Relaxed structures: NaLiGa2S4

In NaLiGa2S4, every Na atom was replaced by K, Rb or Cs. Each began in the structure of NaLiGa2S4, and the atoms and the lattice relaxed within its symmetry.

NaLiGa2S4 (I-4), relaxed in r2SCAN (our DFT code):
{"group": "I-4", "cell": {"a": 5.972, "c": 9.709}, "sites": [["Ga", "2b", 0, 0, 0.5], ["Ga", "2c", 0, 0.5, 0.25], ["Li", "2d", 0, 0.5, 0.75], ["Na", "2a", 0, 0, 0], ["S", "8g", 0.2048, 0.2374, 0.367]]}

NaLiGa2S4 (I-4), relaxed in PBEsol (our DFT code):
{"group": "I-4", "cell": {"a": 5.966, "c": 9.612}, "sites": [["Ga", "2b", 0, 0, 0.5], ["Ga", "2c", 0, 0.5, 0.25], ["Li", "2d", 0, 0.5, 0.75], ["Na", "2a", 0, 0, 0], ["S", "8g", 0.2064, 0.2364, 0.3661]]}

NaLiGa2S4 (I-4), relaxed in GAM (VASP):
{"group": "I-4", "cell": {"a": 5.976, "c": 10.116}, "sites": [["Ga", "2b", 0, 0, 0.5], ["Ga", "2c", 0, 0.5, 0.25], ["Li", "2d", 0, 0.5, 0.75], ["Na", "2a", 0, 0, 0], ["S", "8g", 0.2041, 0.2381, 0.3679]]}

KLiGa2S4 (I-4), relaxed in PBEsol (our DFT code):
{"group": "I-4", "cell": {"a": 6.39, "c": 8.782}, "sites": [["Ga", "2b", 0, 0, 0.5], ["Ga", "2c", 0, 0.5, 0.25], ["K", "2a", 0, 0, 0], ["Li", "2d", 0, 0.5, 0.75], ["S", "8g", 0.1856, 0.2252, 0.3532]]}

KLiGa2S4 (I-4), relaxed in GAM (VASP):
{"group": "I-4", "cell": {"a": 6.403, "c": 9.445}, "sites": [["Ga", "2b", 0, 0, 0.5], ["Ga", "2c", 0, 0.5, 0.25], ["K", "2a", 0, 0, 0], ["Li", "2d", 0, 0.5, 0.75], ["S", "8g", 0.1814, 0.2277, 0.358]]}

RbLiGa2S4 (I-4), relaxed in PBEsol (our DFT code):
{"group": "I-4", "cell": {"a": 6.493, "c": 8.819}, "sites": [["Ga", "2b", 0, 0, 0.5], ["Ga", "2c", 0, 0.5, 0.25], ["Li", "2d", 0, 0.5, 0.75], ["Rb", "2a", 0, 0, 0], ["S", "8g", 0.177, 0.2222, 0.3499]]}

RbLiGa2S4 (I-4), relaxed in GAM (VASP):
{"group": "I-4", "cell": {"a": 6.546, "c": 9.356}, "sites": [["Ga", "2b", 0, 0, 0.5], ["Ga", "2c", 0, 0.5, 0.25], ["Li", "2d", 0, 0.5, 0.75], ["Rb", "2a", 0, 0, 0], ["S", "8g", 0.172, 0.2245, 0.3544]]}

CsLiGa2S4 (I-4), unstable to distortion according to a learned potential, relaxed in PBEsol (our DFT code):
{"group": "I-4", "cell": {"a": 6.59, "c": 9.066}, "sites": [["Cs", "2a", 0, 0, 0], ["Ga", "2b", 0, 0, 0.5], ["Ga", "2c", 0, 0.5, 0.25], ["Li", "2d", 0, 0.5, 0.75], ["S", "8g", 0.1656, 0.2204, 0.3483]]}

CsLiGa2S4 (I-4), unstable to distortion according to a learned potential, relaxed in GAM (VASP):
{"group": "I-4", "cell": {"a": 6.694, "c": 9.506}, "sites": [["Cs", "2a", 0, 0, 0], ["Ga", "2b", 0, 0, 0.5], ["Ga", "2c", 0, 0.5, 0.25], ["Li", "2d", 0, 0.5, 0.75], ["S", "8g", 0.1589, 0.223, 0.3525]]}
